Computed properties of BaLa2TiO6 (R3)

BaLa2TiO6 was built from CaLa2HfO6 (R3) by replacing Hf by Ti, then replacing Ca by Ba.

Method
The geometry is from PBEsol (our DFT code, 420 eV cutoff) under symmetry constraints. Single-point runs followed with the hybrid HSE06 (VASP) and local-orbital PBEsol+U (SIESTA; U = 3.5 eV on Ti 3d).

Computing times, on virtual CPUs of a shared AMD EPYC server
Method | k-points | One run
PBEsol (our DFT code) | 6×6×6 | 46 s on 1 CPU
PBEsol+U (SIESTA) | 6×6×6 | not given
r2SCAN (our DFT code) | 6×6×6 | 53 s on 1 CPU
LMBJ (VASP) | 6×6×6 | not given
PBE0 (Quantum ESPRESSO) | 3×3×3 | not given
HSE06 (VASP) | 3×3×3 | not given
HSE06+BSE (VASP) | 5×5×5 | not given
One run is the wall time to compute the 10-atom cell from scratch, at fixed geometry with those k-points, plus any analysis of its bands, orbitals and charges, which differs between methods. The time of a method with +BSE in its name includes its semilocal bands and screening, but not the run whose gap it borrows.

A static permittivity above about 25 can be sensitive to the pseudopotentials for Ba and Ti. Programs then differ by 10 to 40%, and two that agree can share an error.

Structure
The crystal is trigonal (R3). Its primitive cell in POSCAR format:
BaLa2TiO6
1.0
2.9844 1.723 5.0866
-2.9844 1.723 5.0866
0 -3.4461 5.0866
O Ba La Ti
6 1 2 1
Direct
0.1306 0.64 0.4294
0.64 0.4294 0.1306
0.4294 0.1306 0.64
0.2502 0.5783 0.8249
0.5783 0.8249 0.2502
0.8249 0.2502 0.5783
0.0195 0.0195 0.0195
0.7868 0.7868 0.7868
0.2787 0.2787 0.2787
0.492 0.492 0.492

Properties
Property | Method and value
Band gap (eV) | PBEsol gives 3.38, HSE06 gives 5.01, PBEsol+U gives 3.68
Formation energy (eV/atom) | PBEsol gives −3.186
Volume per atom (Å³) | PBEsol gives 15.69
Mean static permittivity | PBEsol gives 26.5
Bulk modulus (GPa) | PBEsol gives 97
Harmonic-mean electron mass (m_e) | PBEsol gives 2.637, PBEsol+U gives 2.474

In PBEsol the gap is indirect; the valence edge is mainly O p; the conduction edge is mainly Ti d.

Stability
At 0 K, PBEsol finds no imaginary vibration at the zone centre, though the machine-learned potential MACE-MPA-0+D3(BJ) finds it unstable, with imaginary vibration in a supercell of 80 atoms (down to 41i cm⁻¹).